Relaxed structures: HfTiTe4

In HfTiTe4, every Hf atom was replaced by Zr, Mo or Sn. Each began in the structure of HfTiTe4, and the atoms and the lattice relaxed within its symmetry.

HfTiTe4 (P-3m1), relaxed in rev-vdW-DF2 (Quantum ESPRESSO):
{"group": "P-3m1", "cell": {"a": 3.847, "c": 13.202}, "sites": [["Hf", "1a", 0, 0, 0], ["Te", "2d", "1/3", "2/3", 0.3727], ["Te", "2d", "1/3", "2/3", 0.8624], ["Ti", "1b", 0, 0, 0.5]]}

ZrTiTe4 (P-3m1), relaxed in rev-vdW-DF2 (Quantum ESPRESSO):
{"group": "P-3m1", "cell": {"a": 3.848, "c": 13.181}, "sites": [["Te", "2d", "1/3", "2/3", 0.3726], ["Te", "2d", "1/3", "2/3", 0.8595], ["Ti", "1b", 0, 0, 0.5], ["Zr", "1a", 0, 0, 0]]}

SnTiTe4 (P-3m1), relaxed in rev-vdW-DF2 (Quantum ESPRESSO):
{"group": "P-3m1", "cell": {"a": 3.974, "c": 12.963}, "sites": [["Sn", "1a", 0, 0, 0], ["Te", "2d", "1/3", "2/3", 0.3749], ["Te", "2d", "1/3", "2/3", 0.8575], ["Ti", "1b", 0, 0, 0.5]]}

MoTiTe4 (P-3m1), held on the lattice of HfTiTe4, relaxed in rev-vdW-DF2 (Quantum ESPRESSO):
{"group": "P-3m1", "cell": {"a": 3.847, "c": 13.198}, "sites": [["Mo", "1a", 0, 0, 0], ["Te", "2d", "1/3", "2/3", 0.3717], ["Te", "2d", "1/3", "2/3", 0.8715], ["Ti", "1b", 0, 0, 0.5]]}
